Orthorhombic Pb2Si2Ge3C from first principles

This crystal was built from SnSiGe2 (P-4m2; itself made from SiGe by substitution) by replacing 25% of the Ge by C in an ordered pattern, then replacing Sn by Pb.

PBE: plane-wave DFT (GPAW), gave the structure
PET-OMat-S: machine-learned potential, relaxed for itself

Computing times, on virtual CPUs of a shared server
Method | k-points | One run
PBE (GPAW) | 8×8×8 | 2.3 min on 8 CPUs
PET-OMat-S | n/a | under 1 s on 1 CPU
One run is the wall time to compute the 8-atom cell from scratch, at fixed geometry with those k-points, plus any analysis of its bands, orbitals and charges, which differs between methods.

A machine-learned potential finds that this structure, once disturbed, distorts and gains at least 33 meV per atom. The density of states is a broadened average over interpolated bands, and can be 20% or more from the value at the Fermi level itself. The formation energy's elemental references include diamond-cubic C.

The crystal is orthorhombic (Fmm2). Its primitive cell in extended XYZ format, in Å:
8
Lattice="-4.1328 3.6417 0 -4.1328 -3.6417 0 4.1328 0 6.2383" pbc="T T T"
Si -4.133 -3.345 0.15
Si -4.133 -0.296 0.15
C -4.133 -1.821 1.248
Ge -4.133 1.821 1.336
Ge 2.066 0 5.058
Ge -2.066 0 5.058
Pb -2.321 -1.821 2.857
Pb -1.812 1.821 2.857

At 0 K, PET-OMat-S finds it unstable, with imaginary vibration at the zone centre (down to 44i cm⁻¹). In PBE it is unstable against its elements.

Property | PBE | PET-OMat-S
Formation energy (eV/atom) | 0.420 | 0.408
Volume per atom (Å³) | 23.47 | 23.54
Density of states at E_F (states/eV per atom) | 0.35 | n/a

It has no band gap in PBE.